Relaxed structures: HfZrSe4

One point defect at a time was put into HfZrSe4: Hf-on-Zr antisite; Hf vacancy. The perfect cell has 30 atoms. Its lattice was held, and the atoms relaxed.

A neutral Hf-on-Zr antisite in HfZrSe4 (I-4m2), 30-atom cell, relaxed in PBEsol (VASP):
{"group": "I-4", "cell": {"a": 11.787, "c": 10.92}, "sites": [["Hf", "2b", 0, 0, 0.5], ["Hf", "2d", 0, 0.5, 0.75], ["Hf", "8g", 0.0999, 0.2001, 0.2497], ["Se", "4e", 0, 0, 0.259], ["Se", "4f", 0, 0.5, 0.5096], ["Se", "8g", 0.0993, 0.1988, 0.4906], ["Se", "8g", 0.0995, 0.1999, 0.0097], ["Se", "8g", 0.1002, 0.6997, 0.2428], ["Se", "8g", 0.1002, 0.7, 0.7566], ["Zr", "8g", 0.1011, 0.6997, 0.9996]]}

A neutral Hf vacancy in HfZrSe4 (I-4m2), 30-atom cell, spin-polarized, relaxed in PBEsol (VASP):
{"group": "I-4", "cell": {"a": 11.787, "c": 10.92}, "sites": [["Hf", "8g", 0.1044, 0.699, 0.4959], ["Se", "4e", 0, 0, 0.2338], ["Se", "4f", 0, 0.5, 0.5041], ["Se", "8g", 0.0885, 0.7042, 0.74], ["Se", "8g", 0.0978, 0.194, 0.488], ["Se", "8g", 0.1018, 0.7017, 0.2539], ["Se", "8g", 0.1156, 0.1974, 0.0026], ["Zr", "2d", 0, 0.5, 0.75], ["Zr", "8g", 0.0956, 0.1952, 0.2398]]}
